BaMgBiTaO6 (F-43m)

BaMgBiTaO6 was derived from BaMgLaTaO6 (F-43m) by replacing La by Bi.

How was it computed?
HSE06: hybrid DFT (VASP), gave the structure
r2SCAN: meta-GGA DFT (VASP), relaxed for itself
MACE-MPA-0: machine-learned potential, relaxed for itself
MS2: meta-GGA DFT (GPAW), at the HSE06 geometry

Computing times, on virtual CPUs of a shared AMD EPYC server
Method | k-points | One run
HSE06 (VASP) | 3×3×3 | not given
r2SCAN (VASP) | 5×5×5 | not given
MS2 (GPAW) | 5×5×5 | 5.7 min on 2 CPUs
MACE-MPA-0 | n/a | under 1 s on 1 CPU
One run is the wall time to compute the 10-atom cell from scratch, at fixed geometry with those k-points, plus any analysis of its bands, orbitals and charges, which differs between methods. Semilocal runs correct the energies, forces and stresses of HSE06 (VASP) for a coarse k-mesh, and a single run's time leaves them out.

A machine-learned potential finds that this structure, once disturbed, distorts and gains at least 119 meV per atom. Spin-orbit coupling is left out of the properties listed below, though the crystal holds Bi. The HSE06 k-mesh is coarse, which can put its gap about 0.05 eV off.

Where are the atoms?
Cubic, F-43m (No. 216), with a = 8.015 Å
O 24g (0.004, 1/4, 3/4)
Mg 4c (1/4, 1/4, 1/4)
Ba 4a (0, 0, 0)
Bi 4b (0, 0, 1/2)
Ta 4d (1/4, 1/4, 3/4)

Mg has 6 O at 2.04 Å; Ta has 6 O at 1.97 Å.

What does the calculation predict?
Property | Method and value
Band gap (eV) | HSE06 gives 2.56, r2SCAN gives 1.76, MS2 gives 1.49
Formation energy (eV/atom) | HSE06 gives −2.445, r2SCAN gives −2.640, MACE-MPA-0 gives −2.528
Volume per atom (Å³) | HSE06 gives 12.87, r2SCAN gives 12.97, MACE-MPA-0 gives 13.45
Harmonic-mean electron mass (m_e) | r2SCAN gives 0.296
Highest TO phonon at Γ (cm⁻¹) | MACE-MPA-0 gives 786

In HSE06 the gap is nearly direct; the valence edge is mainly O p.

What is known of its stability?
At 0 K, PBEsol in the program VASP finds it unstable, with imaginary vibration at the zone centre (down to 261i cm⁻¹).